Relaxed structures: Sc3LaN

The amount of O in Sc3LaN was varied, by putting it in place of one N atom in cells of 35 and 20 atoms. In each cell the atoms and the lattice relaxed.

O substituting for N in Sc3LaN (Pm-3m), 14.3% O, relaxed in LDA (Quantum ESPRESSO):
{"group": "R-3", "cell": {"a": 16.98, "c": 7.859}, "sites": [["La", "3b", 0, 0, 0.5], ["La", "18f", 0.0474, 0.8101, 0.1656], ["N", "18f", 0.0472, 0.8092, 0.6664], ["O", "3a", 0, 0, 0], ["Sc", "9d", 0, 0.5, 0.5], ["Sc", "18f", 0.0236, 0.4045, 0.8339], ["Sc", "18f", 0.0238, 0.9043, 0.8324], ["Sc", "18f", 0.0719, 0.2147, 0.5002]]}

O substituting for N in Sc3LaN (Pm-3m), 25% O, relaxed in LDA (Quantum ESPRESSO):
{"group": "Im-3m", "cell": {"a": 9.073}, "sites": [["La", "8c", 0.25, 0.25, 0.25], ["N", "6b", 0, 0, 0.5], ["O", "2a", 0, 0, 0], ["Sc", "12d", 0, 0.25, 0.5], ["Sc", "12e", 0, 0, 0.2522]]}
